Computed properties of Pt5NiGe3Si (Amm2)

The starting structure is that of Pt3Ge2 (Cmcm), with 1/6 of the Pt replaced by Ni and 1/4 of the Ge replaced by Si in one ordered arrangement.

How was it computed?
The geometry is from PBEsol (420 eV cutoff) under symmetry constraints. Values from the machine-learned potential MACE-MPA-0 follow a separate relaxation.

Computing times, on virtual CPUs of a shared Intel Xeon (Granite Rapids) server
Method | k-points | One run
PBEsol | 5×10×10 | 2.9 min on 2 CPUs
r2SCAN | 5×10×10 | 6.2 min on 1 CPU
MACE-MPA-0 | n/a | under 1 s on 1 CPU
One run is the wall time to compute the 10-atom cell from scratch, at fixed geometry with those k-points, plus any analysis of its bands, orbitals and charges, which differs between methods.

The density of states is a broadened average over interpolated bands, and can be 20% or more from the value at the Fermi level itself. The properties listed below are for a state with no moment on Ni. The k-mesh alone can make changes of about 3% in the density of states, so its trend here is hardly resolved.

What does the calculation predict?
Property | PBEsol | MACE-MPA-0
Formation energy (eV/atom) | −0.503 | −0.474
Volume per atom (Å³) | 15.23 | 15.66
Bulk modulus (GPa) | n/a | 169
Density of states at E_F (states/eV per atom) | 0.41 | n/a

It has no band gap in PBEsol.

What is known of its stability?
At 0 K, MACE-MPA-0 finds it unstable, with imaginary vibration in a supercell of 80 atoms (down to 33i cm⁻¹).

Where are the atoms?
{"space_group": "Amm2 (No. 38)", "abc_angstrom": [7.365, 3.463, 11.945], "angles": [90, 90, 90], "sites": [["Si", "2b", 0.5, 0, 0.7574], ["Ni", "2b", 0.5, 0, 0.9655], ["Ge", "4c", 0.2672, 0, 0.4984], ["Ge", "2a", 0, 0, 0.2452], ["Pt", "2a", 0, 0, 0.0337], ["Pt", "4c", 0.2022, 0, 0.8409], ["Pt", "4c", 0.3156, 0, 0.1598]]}